Relaxed structures: ZrTi3Si4

In ZrTi3Si4, every Ti atom was replaced by Hf or Ta. Each began in the structure of ZrTi3Si4, and the atoms and the lattice relaxed within its symmetry.

ZrHf3Si4 (Pmm2), held on the lattice of ZrTi3Si4, relaxed in PBE (GPAW):
{"group": "Pmm2", "cell": {"a": 3.684, "b": 7.498, "c": 4.572}, "sites": [["Hf", "1a", 0, 0, 0.0548], ["Hf", "1c", 0.5, 0, 0.555], ["Hf", "1d", 0.5, 0.5, 0.5477], ["Si", "2g", 0, 0.2491, 0.5499], ["Si", "2h", 0.5, 0.2494, 0.0507], ["Zr", "1b", 0, 0.5, 0.0475]]}
